Relaxed structures: SnGeSi14

In SnGeSi14, one Si atom in 28 (site 5 of 5) was replaced by Ga or Sb. All runs used one cell of 32 atoms, in which the atoms and the lattice relaxed.

Ga substituting for Si (site 5 of 5) in SnGeSi14 (P-42m), 1 in 28, relaxed in PBEsol (GPAW) (doubtful):
{"group": "I-4m2", "cell": {"a": 7.802, "c": 22.219}, "sites": [["Ga", "2d", 0, 0.5, 0.75], ["Ge", "4e", 0, 0, 0.2504], ["Si", "2c", 0, 0.5, 0.25], ["Si", "4f", 0, 0.5, 0.5026], ["Si", "8i", 0, 0.2473, 0.686], ["Si", "8i", 0, 0.2511, 0.1882], ["Si", "8i", 0, 0.2619, 0.9322], ["Si", "8i", 0, 0.2673, 0.435], ["Si", "16j", 0.2469, 0.251, 0.3734], ["Sn", "2a", 0, 0, 0], ["Sn", "2b", 0, 0, 0.5]]}

Sb substituting for Si (site 5 of 5) in SnGeSi14 (P-42m), 1 in 28, relaxed in PBEsol (GPAW):
{"group": "I-4m2", "cell": {"a": 7.863, "c": 22.061}, "sites": [["Ge", "4e", 0, 0, 0.2484], ["Sb", "2d", 0, 0.5, 0.75], ["Si", "2c", 0, 0.5, 0.25], ["Si", "4f", 0, 0.5, 0.502], ["Si", "8i", 0, 0.2314, 0.6822], ["Si", "8i", 0, 0.2533, 0.188], ["Si", "8i", 0, 0.2629, 0.9329], ["Si", "8i", 0, 0.2668, 0.4352], ["Si", "16j", 0.2454, 0.2521, 0.1256], ["Sn", "2a", 0, 0, 0], ["Sn", "2b", 0, 0, 0.5]]}
